Relaxed structures: Si2GeSn

Films of Si2GeSn with (11-20) faces were cut to different thicknesses. Hydrogen caps every broken bond. Indices refer to the conventional cell of the ordered crystal (R3m). On the cubic axes of the simpler crystal in which Ge and Sn aren't told apart, (11-20) is of the type {110}. The in-plane lattice was held at the bulk's, and all atoms relaxed.

Si2GeSn (R3m), relaxed in PBEsol (GPAW):
{"group": "R3m", "cell": {"a": 4.085, "c": 20.062}, "sites": [["Ge", "3a", 0, 0, 0.1249], ["Si", "3a", 0, 0, 0.005], ["Si", "3a", 0, 0, 0.4955], ["Sn", "3a", 0, 0, 0.6247]]}

The (11-20) surface of Si2GeSn (R3m), 4.1 Å film, hydrogen-capped, relaxed in PBEsol (GPAW):
16
Lattice="7.091 -0.0008 0 -2.3525 6.6728 0 0 0 17.8528" pbc="T T F"
H -1.955 6.519 6.479
H -0.586 2.704 6.686
H 2.807 2.913 6.706
H 1.977 6.319 6.744
Si 5.819 3.293 7.893
Sn -1.178 5.856 7.868
Si 3.591 0.069 7.989
Ge 3.576 2.472 7.995
Si 2.415 3.406 9.864
Ge 2.399 5.808 9.858
Sn -0.002 2.519 9.985
Si 4.643 6.629 9.96
H 3.154 2.983 11.109
H 1.631 6.249 11.146
H -1.763 6.04 11.166
H -0.778 3.183 11.374

The (11-20) surface of Si2GeSn (R3m), 6.1 Å film, hydrogen-capped, relaxed in PBEsol (GPAW):
20
Lattice="7.091 -0.0008 0 -2.3525 6.6728 0 0 0 19.8928" pbc="T T F"
H -1.914 6.553 6.45
H -0.633 2.682 6.635
H 2.763 2.891 6.752
H 2.018 6.335 6.794
Sn -1.164 5.853 7.84
Si 5.809 3.293 7.852
Si 3.608 0.063 8.034
Ge 3.564 2.477 8.033
Sn -0.012 2.514 9.946
Si 2.429 3.387 9.946
Ge 2.396 5.824 9.946
Si 4.668 6.619 9.946
Si 3.608 0.063 11.859
Ge 3.564 2.477 11.86
Si 5.809 3.293 12.041
Sn -1.164 5.853 12.053
H 2.763 2.891 13.14
H 2.018 6.335 13.099
H -0.633 2.682 13.258
H -1.914 6.553 13.442

The (11-20) surface of Si2GeSn (R3m), 8.2 Å film, hydrogen-capped, relaxed in PBEsol (GPAW):
24
Lattice="7.091 -0.0008 0 -2.3525 6.6728 0 0 0 21.9329" pbc="T T F"
H -1.89 6.56 6.406
H -0.653 2.669 6.607
H 2.736 2.892 6.8
H 2.04 6.338 6.835
Si 5.809 3.294 7.828
Sn -1.167 5.852 7.806
Si 3.601 0.061 8.059
Ge 3.57 2.477 8.061
Sn -0.001 2.515 9.92
Si 4.659 6.624 9.91
Si 2.446 3.381 9.99
Ge 2.385 5.83 9.984
Si 3.622 0.045 11.943
Ge 3.561 2.494 11.949
Si 5.836 3.288 12.023
Sn -1.177 5.851 12.012
Si 2.425 3.398 13.874
Ge 2.393 5.814 13.872
Sn 0.009 2.515 14.127
Si 4.633 6.63 14.105
H 3.217 3.001 15.098
H 1.56 6.229 15.133
H -1.829 6.005 15.326
H -0.713 3.224 15.527
